Relaxed structures: WMoCo6

Biaxial strain was applied to WMoCo6 in the (0001) plane. Positive strain is tensile. The atoms and the rest of the lattice relaxed, so that the only stress is the imposed one.

WMoCo6 (P-6m2), spin-polarized, relaxed in PBEsol (GPAW):
{"group": "P-6m2", "cell": {"a": 5.051, "c": 4.044}, "sites": [["Co", "3j", 0.1709, 0.3419, 0], ["Co", "3k", 0.0105, 0.5052, 0.5], ["Mo", "1b", 0, 0, 0.5], ["W", "1e", "2/3", "1/3", 0]]}

WMoCo6 (P-6m2), -1% biaxial strain in the (0001) plane, spin-polarized, relaxed in PBEsol (GPAW):
{"group": "P-6m2", "cell": {"a": 5.0, "c": 4.069}, "sites": [["Co", "3j", 0.1709, 0.3418, 0], ["Co", "3k", 0.0104, 0.5052, 0.5], ["Mo", "1b", 0, 0, 0.5], ["W", "1e", "2/3", "1/3", 0]]}

WMoCo6 (P-6m2), -0.5% biaxial strain in the (0001) plane, spin-polarized, relaxed in PBEsol (GPAW):
{"group": "P-6m2", "cell": {"a": 5.025, "c": 4.057}, "sites": [["Co", "3j", 0.1709, 0.3418, 0], ["Co", "3k", 0.0104, 0.5052, 0.5], ["Mo", "1b", 0, 0, 0.5], ["W", "1e", "2/3", "1/3", 0]]}

WMoCo6 (P-6m2), +0.5% biaxial strain in the (0001) plane, spin-polarized, relaxed in PBEsol (GPAW):
{"group": "P-6m2", "cell": {"a": 5.076, "c": 4.032}, "sites": [["Co", "3j", 0.1709, 0.3419, 0], ["Co", "3k", 0.0105, 0.5053, 0.5], ["Mo", "1b", 0, 0, 0.5], ["W", "1e", "2/3", "1/3", 0]]}

WMoCo6 (P-6m2), +1% biaxial strain in the (0001) plane, spin-polarized, relaxed in PBEsol (GPAW):
{"group": "P-6m2", "cell": {"a": 5.101, "c": 4.02}, "sites": [["Co", "3j", 0.1709, 0.3419, 0], ["Co", "3k", 0.0106, 0.5053, 0.5], ["Mo", "1b", 0, 0, 0.5], ["W", "1e", "2/3", "1/3", 0]]}

WMoCo6 (P-6m2), +1% biaxial strain in the (0001) plane, other dimensions held, spin-polarized, relaxed in PBEsol (GPAW):
{"group": "P-6m2", "cell": {"a": 5.101, "c": 4.044}, "sites": [["Co", "3j", 0.1709, 0.3417, 0], ["Co", "3k", 0.0103, 0.5052, 0.5], ["Mo", "1b", 0, 0, 0.5], ["W", "1e", "2/3", "1/3", 0]]}
